Computed properties of V4Fe5Ga (P4/mmm)

The starting structure is a calculated one from the Alexandria database (agm006117135).

The geometry is from PBEsol (VASP, 500 eV cutoff) under symmetry constraints. Values from the machine-learned potential PET-OMat-S and OFR2 (VASP) follow a separate relaxation.

Computing times, on virtual CPUs of a shared Intel Xeon server
Method | k-points | One run
PBEsol (VASP) | 12×12×3 | not given
OFR2 (VASP) | 12×12×3 | not given
r2SCAN (VASP) | 12×12×3 | not given
PET-OMat-S | n/a | under 1 s on 1 CPU
PBEsol+DMFT (w2dynamics) | 14×14×4 | 17 min on 16 CPUs
One run is the wall time to compute the 10-atom cell from scratch, at fixed geometry with those k-points, plus any analysis of its bands, orbitals and charges, which differs between methods. DMFT's k-points and times are for primitive cells, which can have fewer atoms, and one run covers its bands and all the iterations of its loop.

The anisotropy is the energy with the spins across an axis, as a mean over such directions, less that with them along it. Here that axis is the crystal's main axis of symmetry. It is the spin-orbit part alone, with no dipolar or shape energy, for a perfectly ordered crystal at 0 K, from the magnetic force theorem on a finer k-mesh than the one listed (in the first method, 23×23×5). In tests on 17 metals, PBEsol gave the measured sign for 16, but came within a factor of two for only 10. OFR2 is an orbital-free form of r2SCAN, made for metals, which takes the density's Laplacian in place of the kinetic energy density. The spins were started parallel, and another order may lie lower.

The crystal is tetragonal (P4/mmm). Its primitive cell in extended XYZ format, in Å:
10
Lattice="2.84 0 0 0 2.84 0 0 0 14.1433" pbc="T T T"
V 0 0 1.417
V 0 0 12.726
V 0 0 4.27
V 0 0 9.874
Fe 1.42 1.42 0
Fe 1.42 1.42 2.842
Fe 1.42 1.42 11.301
Fe 1.42 1.42 5.585
Fe 1.42 1.42 8.558
Ga 0 0 7.072

At 0 K, PET-OMat-S finds no imaginary vibration in a supercell of 40 atoms.

Method | Formation energy (eV/atom) | Spin moment per atom (μB) | Volume per atom (Å³) | Magnetocrystalline anisotropy per volume (positive for an easy axis), in MJ/m³
PBEsol | −0.234 | 0.23 | 11.41 | −0.01
PET-OMat-S | −0.169 | n/a | 11.91 | n/a
OFR2 | −0.186 | 0.26 | 11.52 | n/a

It has no band gap in PBEsol, and the states at the Fermi level are mainly Fe d and V d. Dynamical mean-field theory (PBEsol+DMFT in w2dynamics; U = 6.6 eV and J = 0.82 eV on Fe d; U = 4.9 eV and J = 0.64 eV on V d) describes the paramagnet at 600 K. Such results depend on U and J. The paramagnet is a Fermi liquid. It has a mass enhancement of 1.8 and unscreened d moments of up to 0.8 μB.